Relaxed structures: Mo3ReS4Se4

One point defect at a time was put into Mo3ReS4Se4: Se vacancy (next to 1 Mo and 2 Re); Se vacancy (next to 3 Mo). The perfect cell has 24 atoms. Its lattice was held, and the atoms relaxed.

Mo3ReS4Se4 (Pmm2), relaxed in r2SCAN+rVV10:
{"group": "Pmm2", "cell": {"a": 3.219, "b": 12.782, "c": 5.639}, "sites": [["Mo", "1b", 0, 0.5, 0.3236], ["Mo", "1c", 0.5, 0, 0.1971], ["Mo", "1d", 0.5, 0.5, 0.8361], ["Re", "1a", 0, 0, 0.6424], ["S", "2g", 0, 0.1255, 0.3364], ["S", "2h", 0.5, 0.3791, 0.163], ["Se", "2g", 0, 0.3693, 0.6617], ["Se", "2h", 0.5, 0.1249, 0.8393]]}

A neutral Se vacancy (next to 1 Mo and 2 Re) in Mo3ReS4Se4 (Pmm2), 24-atom cell, relaxed in r2SCAN+D3(BJ):
23
Lattice="6.4269 0 0 -3.2135 0 -5.6355 0 12.6919 0" pbc="T T T"
Mo 1.607 0.041 -4.66
S -1.607 4.78 -4.725
S 1.607 4.781 -4.727
S -1.607 7.864 -4.724
S 1.607 7.869 -4.722
Mo -1.607 0.042 -4.602
Mo 0 6.322 -3.819
Mo 3.213 6.322 -3.819
S -0.004 1.562 -3.69
S 3.217 1.562 -3.69
S 0.033 11.2 -3.737
S 3.181 11.2 -3.737
Se -0.005 4.656 -1.911
Se 3.218 4.656 -1.911
Se 0.001 7.993 -1.916
Se 3.212 7.993 -1.916
Re 0.008 12.682 -1.911
Re 3.205 12.682 -1.911
Se 1.607 1.641 -0.902
Mo 1.607 6.323 -0.932
Mo 4.82 6.329 -0.93
Se 1.607 11.083 -0.908
Se 4.82 11.108 -0.931

A neutral Se vacancy (next to 1 Mo and 2 Re) in Mo3ReS4Se4 (Pmm2), 24-atom cell, relaxed in rVV10:
23
Lattice="6.528 0 0 -3.264 0 -5.7241 0 12.7905 0" pbc="T T T"
S -1.632 4.805 -4.803
S 1.632 4.806 -4.805
S -1.632 7.936 -4.803
S 1.632 7.94 -4.8
Mo -1.632 0.043 -4.652
Mo 1.632 0.03 -4.705
Mo 0 6.37 -3.886
Mo 3.264 6.37 -3.886
S -0.005 1.598 -3.756
S 3.269 1.598 -3.756
S 0.025 11.267 -3.784
S 3.239 11.267 -3.784
Re -0.025 0.003 -1.954
Re 3.289 0.003 -1.954
Se 0.001 8.073 -1.951
Se 3.263 8.073 -1.951
Se -0.006 4.672 -1.946
Se 3.27 4.672 -1.946
Se 1.632 1.661 -0.917
Mo 1.632 6.371 -0.949
Mo 4.896 6.378 -0.947
Se 1.632 11.174 -0.923
Se 4.896 11.168 -0.923

A neutral Se vacancy (next to 1 Mo and 2 Re) in Mo3ReS4Se4 (Pmm2), 24-atom cell, relaxed in r2SCAN+rVV10:
23
Lattice="6.4385 0 0 -3.2193 0 -5.6386 0 12.7825 0" pbc="T T T"
Mo 1.61 0.042 -4.663
S -1.61 4.824 -4.728
S 1.61 4.825 -4.73
S -1.61 7.912 -4.727
S 1.61 7.916 -4.725
Mo -1.61 0.04 -4.604
Mo 0 6.368 -3.822
Mo 3.219 6.368 -3.822
S -0.005 1.563 -3.691
S 3.224 1.563 -3.691
S 0.034 11.288 -3.739
S 3.185 11.288 -3.739
Se -0.005 4.699 -1.913
Se 3.224 4.699 -1.913
Se 0.001 8.041 -1.917
Se 3.218 8.041 -1.917
Re 0.009 12.771 -1.911
Re 3.211 12.771 -1.911
Se 1.61 1.642 -0.903
Mo 1.61 6.368 -0.933
Mo 4.829 6.374 -0.932
Se 1.61 11.17 -0.908
Se 4.829 11.196 -0.932

A neutral Se vacancy (next to 3 Mo) in Mo3ReS4Se4 (Pmm2), 24-atom cell, relaxed in r2SCAN+D3(BJ):
23
Lattice="6.4269 0 0 -3.2135 0 -5.6355 0 12.6919 0" pbc="T T T"
S -1.62 4.783 -4.722
S 1.62 4.783 -4.722
S -1.58 7.855 -4.744
S 1.58 7.855 -4.744
Mo -1.556 0.026 -4.534
Mo 1.556 0.026 -4.534
Mo 0 6.328 -3.799
Mo 3.213 6.322 -3.82
S 0 11.067 -3.755
S 3.213 1.569 -3.699
S 0 1.672 -3.746
S 3.213 11.173 -3.699
Re 0 0.018 -2.076
Re 3.213 0.026 -1.909
Se 3.213 4.666 -1.918
Se 0 7.987 -1.926
Se 3.213 7.973 -1.881
Se 1.568 1.626 -0.902
Se 4.859 1.626 -0.902
Mo 1.561 6.325 -0.938
Mo 4.866 6.325 -0.938
Se 1.574 11.113 -0.9
Se 4.852 11.113 -0.9

A neutral Se vacancy (next to 3 Mo) in Mo3ReS4Se4 (Pmm2), 24-atom cell, relaxed in rVV10:
23
Lattice="6.528 0 0 -3.264 0 -5.7241 0 12.7905 0" pbc="T T T"
S -1.645 4.805 -4.801
S 1.645 4.805 -4.801
S -1.606 7.923 -4.823
S 1.606 7.923 -4.823
Mo -1.586 0.028 -4.593
Mo 1.586 0.028 -4.593
Mo 0 6.372 -3.866
Mo 3.264 6.366 -3.89
S 3.264 1.605 -3.759
S 0 1.699 -3.8
S 0 11.145 -3.809
S 3.264 11.241 -3.759
Re 0 0.02 -2.1
Re 3.264 0.029 -1.952
Se 3.264 4.683 -1.954
Se 0 8.065 -1.963
Se 3.264 8.047 -1.919
Mo 1.583 6.37 -0.956
Mo 4.945 6.37 -0.956
Se 1.598 1.662 -0.908
Se 4.93 1.662 -0.908
Se 1.605 11.181 -0.905
Se 4.923 11.181 -0.905

A neutral Se vacancy (next to 3 Mo) in Mo3ReS4Se4 (Pmm2), 24-atom cell, relaxed in r2SCAN+rVV10:
23
Lattice="6.4385 0 0 -3.2193 0 -5.6386 0 12.7825 0" pbc="T T T"
S -1.623 4.828 -4.723
S 1.623 4.828 -4.723
S -1.583 7.903 -4.746
S 1.583 7.903 -4.746
Mo -1.557 0.026 -4.537
Mo 1.557 0.026 -4.537
Mo 0 6.374 -3.801
Mo 3.219 6.369 -3.821
S 0 11.156 -3.756
S 3.219 1.571 -3.703
S 0 1.674 -3.748
S 3.219 11.262 -3.703
Re 0 0.018 -2.076
Re 3.219 0.026 -1.913
Se 3.219 4.71 -1.919
Se 0 8.035 -1.925
Se 3.219 8.022 -1.881
Se 1.572 1.627 -0.904
Se 4.867 1.627 -0.904
Mo 1.565 6.372 -0.939
Mo 4.873 6.372 -0.939
Se 1.578 11.202 -0.902
Se 4.861 11.202 -0.902
